Relaxed structures: Sr3Sc2Cu2O5Se2

In Sr3Sc2Cu2O5Se2, every Se atom was replaced by S or Te. Each began in the structure of Sr3Sc2Cu2O5Se2, and the atoms and the lattice relaxed within its symmetry.

Sr3Sc2Cu2O5Se2 (I4/mmm), relaxed in PBEsol:
{"group": "I4/mmm", "cell": {"a": 4.074, "c": 26.311}, "sites": [["Cu", "4d", 0, 0.5, 0.25], ["O", "2b", 0, 0, 0.5], ["O", "8g", 0, 0.5, 0.0844], ["Sc", "4e", 0, 0, 0.4253], ["Se", "4e", 0, 0, 0.3043], ["Sr", "2a", 0, 0, 0], ["Sr", "4e", 0, 0, 0.141]]}

Sr3Sc2Cu2O5S2 (I4/mmm), relaxed in HSE06:
{"group": "I4/mmm", "cell": {"a": 4.067, "c": 26.042}, "sites": [["Cu", "4d", 0, 0.5, 0.25], ["O", "2b", 0, 0, 0.5], ["O", "8g", 0, 0.5, 0.086], ["S", "4e", 0, 0, 0.3018], ["Sc", "4e", 0, 0, 0.4241], ["Sr", "2a", 0, 0, 0], ["Sr", "4e", 0, 0, 0.1437]]}

Sr3Sc2Cu2O5S2 (I4/mmm), relaxed in r2SCAN:
{"group": "I4/mmm", "cell": {"a": 4.068, "c": 25.939}, "sites": [["Cu", "4d", 0, 0.5, 0.25], ["O", "2b", 0, 0, 0.5], ["O", "8g", 0, 0.5, 0.0864], ["S", "4e", 0, 0, 0.3009], ["Sc", "4e", 0, 0, 0.4237], ["Sr", "2a", 0, 0, 0], ["Sr", "4e", 0, 0, 0.1445]]}

Sr3Sc2Cu2O5Te2 (I4/mmm), relaxed in PBEsol:
{"group": "I4/mmm", "cell": {"a": 4.128, "c": 27.633}, "sites": [["Cu", "4d", 0, 0.5, 0.25], ["O", "2b", 0, 0, 0.5], ["O", "8g", 0, 0.5, 0.0793], ["Sc", "4e", 0, 0, 0.4292], ["Sr", "2a", 0, 0, 0], ["Sr", "4e", 0, 0, 0.1328], ["Te", "4e", 0, 0, 0.3079]]}

Sr3Sc2Cu2O5Te2 (I4/mmm), relaxed in r2SCAN:
{"group": "I4/mmm", "cell": {"a": 4.156, "c": 28.05}, "sites": [["Cu", "4d", 0, 0.5, 0.25], ["O", "2b", 0, 0, 0.5], ["O", "8g", 0, 0.5, 0.0783], ["Sc", "4e", 0, 0, 0.4301], ["Sr", "2a", 0, 0, 0], ["Sr", "4e", 0, 0, 0.1317], ["Te", "4e", 0, 0, 0.3079]]}

Sr3Sc2Cu2O5S2 (I4/mmm), held on the lattice of Sr3Sc2Cu2O5Se2, relaxed in HSE06:
{"group": "I4/mmm", "cell": {"a": 4.098, "c": 26.806}, "sites": [["Cu", "4d", 0, 0.5, 0.25], ["O", "2b", 0, 0, 0.5], ["O", "8g", 0, 0.5, 0.0848], ["S", "4e", 0, 0, 0.3016], ["Sc", "4e", 0, 0, 0.4257], ["Sr", "2a", 0, 0, 0], ["Sr", "4e", 0, 0, 0.1422]]}

Sr3Sc2Cu2O5S2 (I4/mmm), held on the lattice of Sr3Sc2Cu2O5Se2, relaxed in PBEsol:
{"group": "I4/mmm", "cell": {"a": 4.074, "c": 26.31}, "sites": [["Cu", "4d", 0, 0.5, 0.25], ["O", "2b", 0, 0, 0.5], ["O", "8g", 0, 0.5, 0.0863], ["S", "4e", 0, 0, 0.3001], ["Sc", "4e", 0, 0, 0.4244], ["Sr", "2a", 0, 0, 0], ["Sr", "4e", 0, 0, 0.1441]]}

Sr3Sc2Cu2O5S2 (I4/mmm), held on the lattice of Sr3Sc2Cu2O5Se2, relaxed in r2SCAN:
{"group": "I4/mmm", "cell": {"a": 4.1, "c": 26.683}, "sites": [["Cu", "4d", 0, 0.5, 0.25], ["O", "2b", 0, 0, 0.5], ["O", "8g", 0, 0.5, 0.0853], ["S", "4e", 0, 0, 0.3005], ["Sc", "4e", 0, 0, 0.4252], ["Sr", "2a", 0, 0, 0], ["Sr", "4e", 0, 0, 0.143]]}
